Relaxed structures: BaCaZn

In BaCaZn, a fraction x of the Zn atoms was replaced by Cd. Every composition used one cell of 12 atoms with 4 of these sites, and the atoms and the lattice relaxed.

BaCaZn (P21/m), relaxed in r2SCAN (VASP):
{"group": "P2_1/m", "cell": {"a": 4.499, "b": 4.491, "c": 11.847, "beta": 100.94}, "sites": [["Ba", "2e", 0.1787, 0.25, 0.3568], ["Ca", "2e", 0.4363, 0.25, 0.8728], ["Zn", "2e", 0.0283, 0.25, 0.0568]]}

BaCaZn (P21/m), relaxed in PBEsol (VASP):
{"group": "P2_1/m", "cell": {"a": 4.328, "b": 4.446, "c": 11.538, "beta": 100.81}, "sites": [["Ba", "2e", 0.1804, 0.25, 0.3621], ["Ca", "2e", 0.4342, 0.25, 0.868], ["Zn", "2e", 0.031, 0.25, 0.0614]]}

Ba4Ca4Zn3Cd (Cm), relaxed in PBEsol (VASP):
{"group": "Cm", "cell": {"a": 8.628, "b": 9.078, "c": 11.619, "beta": 100.69}, "sites": [["Ba", "2a", 0.2818, 0.5, 0.6278], ["Ba", "2a", 0.2851, 0, 0.6409], ["Ba", "4b", 0.4656, 0.2494, 0.3617], ["Ca", "2a", 0.1587, 0.5, 0.1353], ["Ca", "2a", 0.1588, 0, 0.1343], ["Ca", "4b", 0.0919, 0.2499, 0.8679], ["Cd", "2a", 0.357, 0.5, 0.9297], ["Zn", "2a", 0.3607, 0, 0.9408], ["Zn", "4b", 0.3914, 0.243, 0.066]]}

Ba2Ca2ZnCd (Pm), relaxed in r2SCAN (VASP):
{"group": "Pm", "cell": {"a": 4.435, "b": 4.674, "c": 12.075, "beta": 100.54}, "sites": [["Ba", "1a", 0.8212, 0, 0.6435], ["Ba", "1b", 0.1813, 0.5, 0.3632], ["Ca", "1a", 0.5636, 0, 0.1274], ["Ca", "1b", 0.4339, 0.5, 0.8675], ["Cd", "1b", 0.0325, 0.5, 0.0654], ["Zn", "1a", 0.9675, 0, 0.933]]}

Ba2Ca2ZnCd (Pm), relaxed in PBEsol (VASP):
{"group": "Pm", "cell": {"a": 4.313, "b": 4.613, "c": 11.7, "beta": 100.61}, "sites": [["Ba", "1a", 0.1834, 0, 0.369], ["Ba", "1b", 0.8194, 0.5, 0.6383], ["Ca", "1a", 0.4315, 0, 0.8624], ["Ca", "1b", 0.5662, 0.5, 0.1327], ["Cd", "1a", 0.034, 0, 0.0676], ["Zn", "1b", 0.9654, 0.5, 0.93]]}

Ba4Ca4ZnCd3 (Cm), relaxed in PBEsol (VASP):
{"group": "Cm", "cell": {"a": 8.619, "b": 9.372, "c": 11.777, "beta": 100.57}, "sites": [["Ba", "2a", 0.215, 0, 0.3587], ["Ba", "2a", 0.2183, 0.5, 0.3718], ["Ba", "4b", 0.0325, 0.2494, 0.6312], ["Ca", "2a", 0.34, 0.5, 0.8639], ["Ca", "2a", 0.342, 0, 0.865], ["Ca", "4b", 0.4096, 0.2499, 0.1378], ["Cd", "2a", 0.1447, 0.5, 0.0772], ["Cd", "4b", 0.1071, 0.2447, 0.9291], ["Zn", "2a", 0.1416, 0, 0.067]]}

BaCaCd (P21/m), relaxed in r2SCAN (VASP):
{"group": "P2_1/m", "cell": {"a": 4.433, "b": 4.802, "c": 12.269, "beta": 100.39}, "sites": [["Ba", "2e", 0.1812, 0.25, 0.3631], ["Ca", "2e", 0.4339, 0.25, 0.8674], ["Cd", "2e", 0.0361, 0.25, 0.0725]]}

BaCaCd (P21/m), relaxed in PBEsol (VASP):
{"group": "P2_1/m", "cell": {"a": 4.297, "b": 4.757, "c": 11.856, "beta": 100.4}, "sites": [["Ba", "2e", 0.1841, 0.25, 0.3688], ["Ca", "2e", 0.4309, 0.25, 0.8614], ["Cd", "2e", 0.0371, 0.25, 0.0743]]}
